Relaxed structures: TiSn2S4Se2

Shear strain was applied to TiSn2S4Se2 between [1-100] and [0001]. The strain is the decrease of the right angle between them, in hundredths of a radian. Only the atoms relaxed in the strained cells.

TiSn2S4Se2 (P3m1), +2.25% shear strain between [1-100] and [0001], relaxed in r2SCAN+D3(BJ) (VASP):
{"group": "Cm", "cell": {"a": 6.295, "b": 3.634, "c": 17.897, "beta": 91.29}, "sites": [["S", "2a", 0.162, 0.5, 0.9195], ["S", "2a", 0.3369, 0, 0.7513], ["S", "2a", 0.3376, 0, 0.0838], ["S", "2a", 0.3392, 0, 0.4079], ["Se", "2a", 0.1609, 0.5, 0.5777], ["Se", "2a", 0.1633, 0.5, 0.2522], ["Sn", "2a", 0.4992, 0.5, 0.6687], ["Sn", "2a", 0.4998, 0.5, 0.0016], ["Ti", "2a", 0.0011, 0, 0.3374]]}

TiSn2S4Se2 (P3m1), +2.25% shear strain between [1-100] and [0001], relaxed in rev-vdW-DF2 (VASP):
{"group": "Cm", "cell": {"a": 6.326, "b": 3.652, "c": 17.736, "beta": 91.29}, "sites": [["S", "2a", 0.1624, 0.5, 0.9177], ["S", "2a", 0.3362, 0, 0.7538], ["S", "2a", 0.3378, 0, 0.0864], ["S", "2a", 0.3408, 0, 0.4081], ["Se", "2a", 0.1605, 0.5, 0.5755], ["Se", "2a", 0.166, 0.5, 0.2501], ["Sn", "2a", 0.0001, 0, 0.002], ["Sn", "2a", 0.4987, 0.5, 0.6691], ["Ti", "2a", 0.4975, 0.5, 0.3374]]}

TiSn2S4Se2 (P3m1), +4.5% shear strain between [1-100] and [0001], relaxed in r2SCAN+D3(BJ) (VASP):
{"group": "Cm", "cell": {"a": 6.296, "b": 3.634, "c": 17.901, "beta": 92.58}, "sites": [["S", "2a", 0.1569, 0.5, 0.9195], ["S", "2a", 0.3399, 0, 0.7513], ["S", "2a", 0.3412, 0, 0.0838], ["S", "2a", 0.346, 0, 0.4078], ["Se", "2a", 0.1549, 0.5, 0.5777], ["Se", "2a", 0.161, 0.5, 0.2521], ["Sn", "2a", 0.498, 0.5, 0.6688], ["Sn", "2a", 0.499, 0.5, 0.0016], ["Ti", "2a", 0.0032, 0, 0.3374]]}

TiSn2S4Se2 (P3m1), +4.5% shear strain between [1-100] and [0001], relaxed in rev-vdW-DF2 (VASP):
{"group": "Cm", "cell": {"a": 6.327, "b": 3.652, "c": 17.739, "beta": 92.58}, "sites": [["S", "2a", 0.1576, 0.5, 0.9177], ["S", "2a", 0.3378, 0, 0.754], ["S", "2a", 0.3414, 0, 0.0865], ["S", "2a", 0.3492, 0, 0.4079], ["Se", "2a", 0.1534, 0.5, 0.5756], ["Se", "2a", 0.1658, 0.5, 0.2499], ["Sn", "2a", 0.4961, 0.5, 0.6692], ["Sn", "2a", 0.4994, 0.5, 0.002], ["Ti", "2a", 0.4992, 0.5, 0.3372]]}

TiSn2S4Se2 (P3m1), +6.75% shear strain between [1-100] and [0001], relaxed in r2SCAN+D3(BJ) (VASP):
{"group": "Cm", "cell": {"a": 6.298, "b": 3.634, "c": 17.906, "beta": 93.87}, "sites": [["S", "2a", 0.1531, 0.5, 0.9193], ["S", "2a", 0.3418, 0, 0.7518], ["S", "2a", 0.346, 0, 0.0837], ["S", "2a", 0.3524, 0, 0.4076], ["Se", "2a", 0.1478, 0.5, 0.5781], ["Se", "2a", 0.1584, 0.5, 0.2519], ["Sn", "2a", 0.4956, 0.5, 0.6692], ["Sn", "2a", 0.4995, 0.5, 0.0014], ["Ti", "2a", 0.0055, 0, 0.3371]]}

TiSn2S4Se2 (P3m1), +6.75% shear strain between [1-100] and [0001], relaxed in rev-vdW-DF2 (VASP):
{"group": "Cm", "cell": {"a": 6.329, "b": 3.652, "c": 17.745, "beta": 93.87}, "sites": [["S", "2a", 0.1527, 0.5, 0.9178], ["S", "2a", 0.3395, 0, 0.7542], ["S", "2a", 0.3446, 0, 0.0866], ["S", "2a", 0.3561, 0, 0.4075], ["Se", "2a", 0.1464, 0.5, 0.5757], ["Se", "2a", 0.1628, 0.5, 0.2496], ["Sn", "2a", 0.4939, 0.5, 0.6695], ["Sn", "2a", 0.4985, 0.5, 0.0021], ["Ti", "2a", 0.0055, 0, 0.3369]]}
